Relaxed structures: TaNiPt

Hydrostatic pressure was applied to TaNiPt. The atoms and the lattice relaxed at each pressure.

TaNiPt (C2/m), at 1.5 GPa, relaxed in r2SCAN (VASP):
{"group": "C2/m", "cell": {"a": 4.686, "b": 8.227, "c": 9.132, "beta": 90.27}, "sites": [["Ni", "8j", 0.2222, 0.1616, 0.3838], ["Pt", "8j", 0.2165, 0.1658, 0.8633], ["Ta", "4i", 0.2274, 0.5, 0.868], ["Ta", "4i", 0.2423, 0.5, 0.3848]]}

TaNiPt (C2/m), at 1.5 GPa, relaxed in PBEsol (VASP):
{"group": "C2/m", "cell": {"a": 4.672, "b": 8.179, "c": 9.056, "beta": 90.36}, "sites": [["Ni", "8j", 0.2154, 0.1633, 0.3826], ["Pt", "8j", 0.2089, 0.1659, 0.8644], ["Ta", "4i", 0.2207, 0.5, 0.8678], ["Ta", "4i", 0.2395, 0.5, 0.385]]}

TaNiPt (C2/m), at 3 GPa, relaxed in r2SCAN (VASP):
{"group": "C2/m", "cell": {"a": 4.678, "b": 8.212, "c": 9.108, "beta": 90.29}, "sites": [["Ni", "8j", 0.2216, 0.1619, 0.3837], ["Pt", "8j", 0.2151, 0.1659, 0.8634], ["Ta", "4i", 0.2262, 0.5, 0.8679], ["Ta", "4i", 0.242, 0.5, 0.3849]]}

TaNiPt (C2/m), at 3 GPa, relaxed in PBEsol (VASP):
{"group": "C2/m", "cell": {"a": 4.664, "b": 8.166, "c": 9.032, "beta": 90.33}, "sites": [["Ni", "8j", 0.2147, 0.1638, 0.8826], ["Pt", "8j", 0.2079, 0.166, 0.3646], ["Ta", "4i", 0.2197, 0.5, 0.3676], ["Ta", "4i", 0.2392, 0.5, 0.8851]]}

TaNiPt (C2/m), at 4.5 GPa, relaxed in r2SCAN (VASP):
{"group": "C2/m", "cell": {"a": 4.67, "b": 8.198, "c": 9.087, "beta": 90.23}, "sites": [["Ni", "8j", 0.2205, 0.1623, 0.3836], ["Pt", "8j", 0.2145, 0.1659, 0.8635], ["Ta", "4i", 0.2256, 0.5, 0.8678], ["Ta", "4i", 0.2415, 0.5, 0.385]]}

TaNiPt (C2/m), at 4.5 GPa, relaxed in PBEsol (VASP):
{"group": "C2/m", "cell": {"a": 4.656, "b": 8.154, "c": 9.009, "beta": 90.34}, "sites": [["Ni", "8j", 0.2136, 0.1641, 0.8825], ["Pt", "8j", 0.2069, 0.166, 0.3647], ["Ta", "4i", 0.2188, 0.5, 0.3674], ["Ta", "4i", 0.2387, 0.5, 0.8852]]}

TaNiPt (C2/m), at 6 GPa, relaxed in r2SCAN (VASP):
{"group": "C2/m", "cell": {"a": 4.662, "b": 8.185, "c": 9.065, "beta": 90.3}, "sites": [["Ni", "8j", 0.2201, 0.1626, 0.3835], ["Pt", "8j", 0.2133, 0.1659, 0.8636], ["Ta", "4i", 0.2246, 0.5, 0.8676], ["Ta", "4i", 0.2413, 0.5, 0.3851]]}

TaNiPt (C2/m), at 6 GPa, relaxed in PBEsol (VASP):
{"group": "C2/m", "cell": {"a": 4.649, "b": 8.141, "c": 8.987, "beta": 90.31}, "sites": [["Ni", "8j", 0.2127, 0.1645, 0.3825], ["Pt", "8j", 0.2061, 0.1661, 0.8648], ["Ta", "4i", 0.2179, 0.5, 0.8673], ["Ta", "4i", 0.2383, 0.5, 0.3854]]}
